Relaxed structures: Ca2LaAl9

In Ca2LaAl9, one La atom in 4 was replaced by Sr or Ba. All runs used one cell of 48 atoms, in which the atoms and the lattice relaxed.

Ca2LaAl9 (R-3m), relaxed in PBEsol:
{"group": "R-3m", "cell": {"a": 5.623, "c": 26.549}, "sites": [["Al", "3b", 0, 0, 0.5], ["Al", "6c", 0, 0, 0.3352], ["Al", "18h", 0.0055, 0.5027, 0.9177], ["Ca", "6c", 0, 0, 0.1419], ["La", "3a", 0, 0, 0]]}

Ca2LaAl9 (R-3m), relaxed in HSE06:
{"group": "R-3m", "cell": {"a": 5.672, "c": 26.693}, "sites": [["Al", "3b", 0, 0, 0.5], ["Al", "6c", 0, 0, 0.3356], ["Al", "18h", 0.006, 0.503, 0.9181], ["Ca", "6c", 0, 0, 0.142], ["La", "3a", 0, 0, 0]]}

Ca2LaAl9 (R-3m), relaxed in HSEsol:
{"group": "R-3m", "cell": {"a": 5.632, "c": 26.544}, "sites": [["Al", "3b", 0, 0, 0.5], ["Al", "6c", 0, 0, 0.3355], ["Al", "18h", 0.0058, 0.5029, 0.9179], ["Ca", "6c", 0, 0, 0.1419], ["La", "3a", 0, 0, 0]]}

Sr substituting for La in Ca2LaAl9 (R-3m), 1 in 4, relaxed in r2SCAN:
{"group": "R-3m", "cell": {"a": 11.338, "c": 26.611}, "sites": [["Al", "3b", 0, 0, 0.5], ["Al", "6c", 0, 0, 0.3351], ["Al", "9d", 0, 0.5, 0.5], ["Al", "18h", 0.0037, 0.5019, 0.3354], ["Al", "18h", 0.0816, 0.1632, 0.7493], ["Al", "18h", 0.0843, 0.1686, 0.5845], ["Al", "36i", 0.0031, 0.2537, 0.0819], ["Ca", "6c", 0, 0, 0.1412], ["Ca", "18h", 0, 0.5, 0.8575], ["La", "9e", 0, 0.5, 0], ["Sr", "3a", 0, 0, 0]]}

Sr substituting for La in Ca2LaAl9 (R-3m), 1 in 4, relaxed in PBEsol:
{"group": "R-3m", "cell": {"a": 11.277, "c": 26.514}, "sites": [["Al", "3b", 0, 0, 0.5], ["Al", "6c", 0, 0, 0.335], ["Al", "9d", 0, 0.5, 0.5], ["Al", "18h", 0.0035, 0.5018, 0.3354], ["Al", "18h", 0.0816, 0.1632, 0.7496], ["Al", "18h", 0.0844, 0.1687, 0.5842], ["Al", "36i", 0.0031, 0.2538, 0.0823], ["Ca", "6c", 0, 0, 0.141], ["Ca", "18h", 0, 0.5, 0.8578], ["La", "9e", 0, 0.5, 0], ["Sr", "3a", 0, 0, 0]]}

Sr substituting for La in Ca2LaAl9 (R-3m), 1 in 4, relaxed in HSE06:
{"group": "R-3m", "cell": {"a": 11.379, "c": 26.645}, "sites": [["Al", "3b", 0, 0, 0.5], ["Al", "6c", 0, 0, 0.3353], ["Al", "9d", 0, 0.5, 0.5], ["Al", "18h", 0.0043, 0.5021, 0.3358], ["Al", "18h", 0.0813, 0.1627, 0.7494], ["Al", "18h", 0.0844, 0.1687, 0.5846], ["Al", "36i", 0.0035, 0.2543, 0.0817], ["Ca", "6c", 0, 0, 0.1408], ["Ca", "18h", 0, 0.5, 0.8576], ["La", "9e", 0, 0.5, 0], ["Sr", "3a", 0, 0, 0]]}

Sr substituting for La in Ca2LaAl9 (R-3m), 1 in 4, relaxed in HSEsol:
{"group": "R-3m", "cell": {"a": 11.296, "c": 26.501}, "sites": [["Al", "3b", 0, 0, 0.5], ["Al", "6c", 0, 0, 0.3353], ["Al", "9d", 0, 0.5, 0.5], ["Al", "18h", 0.0039, 0.502, 0.3357], ["Al", "18h", 0.0814, 0.1629, 0.7495], ["Al", "18h", 0.0844, 0.1687, 0.5844], ["Al", "36i", 0.0034, 0.2541, 0.0819], ["Ca", "6c", 0, 0, 0.1409], ["Ca", "18h", 0, 0.5, 0.8576], ["La", "9e", 0, 0.5, 0], ["Sr", "3a", 0, 0, 0]]}

Ba substituting for La in Ca2LaAl9 (R-3m), 1 in 4, relaxed in r2SCAN:
{"group": "R-3m", "cell": {"a": 11.374, "c": 26.626}, "sites": [["Al", "3b", 0, 0, 0.5], ["Al", "6c", 0, 0, 0.3348], ["Al", "9d", 0, 0.5, 0.5], ["Al", "18h", 0.0087, 0.5043, 0.3357], ["Al", "18h", 0.0811, 0.1623, 0.7502], ["Al", "18h", 0.0838, 0.1676, 0.5842], ["Al", "36i", 0.0033, 0.2553, 0.0818], ["Ba", "3a", 0, 0, 0], ["Ca", "6c", 0, 0, 0.1407], ["Ca", "18h", 0.0002, 0.5001, 0.1426], ["La", "9e", 0, 0.5, 0]]}

Ba substituting for La in Ca2LaAl9 (R-3m), 1 in 4, relaxed in PBEsol:
{"group": "R-3m", "cell": {"a": 11.305, "c": 26.533}, "sites": [["Al", "3b", 0, 0, 0.5], ["Al", "6c", 0, 0, 0.3349], ["Al", "9d", 0, 0.5, 0.5], ["Al", "18h", 0.0076, 0.5038, 0.3355], ["Al", "18h", 0.0812, 0.1625, 0.7503], ["Al", "18h", 0.084, 0.1679, 0.5839], ["Al", "36i", 0.0032, 0.255, 0.0822], ["Ba", "3a", 0, 0, 0], ["Ca", "6c", 0, 0, 0.1406], ["Ca", "18h", 0.0002, 0.5001, 0.1423], ["La", "9e", 0, 0.5, 0]]}

Ba substituting for La in Ca2LaAl9 (R-3m), 1 in 4, relaxed in HSE06:
{"group": "R-3m", "cell": {"a": 11.409, "c": 26.665}, "sites": [["Al", "3b", 0, 0, 0.5], ["Al", "6c", 0, 0, 0.3351], ["Al", "9d", 0, 0.5, 0.5], ["Al", "18h", 0.0087, 0.5043, 0.3361], ["Al", "18h", 0.0809, 0.1618, 0.7502], ["Al", "18h", 0.0839, 0.1678, 0.5843], ["Al", "36i", 0.0037, 0.2557, 0.0816], ["Ba", "3a", 0, 0, 0], ["Ca", "6c", 0, 0, 0.1404], ["Ca", "18h", 0.0003, 0.5001, 0.1426], ["La", "9e", 0, 0.5, 0]]}

Ba substituting for La in Ca2LaAl9 (R-3m), 1 in 4, relaxed in HSEsol:
{"group": "R-3m", "cell": {"a": 11.326, "c": 26.522}, "sites": [["Al", "3b", 0, 0, 0.5], ["Al", "6c", 0, 0, 0.3351], ["Al", "9d", 0, 0.5, 0.5], ["Al", "18h", 0.0082, 0.5041, 0.3359], ["Al", "18h", 0.081, 0.162, 0.7503], ["Al", "18h", 0.0839, 0.1678, 0.5842], ["Al", "36i", 0.0036, 0.2554, 0.0818], ["Ba", "3a", 0, 0, 0], ["Ca", "6c", 0, 0, 0.1404], ["Ca", "18h", 0.0003, 0.5001, 0.1425], ["La", "9e", 0, 0.5, 0]]}
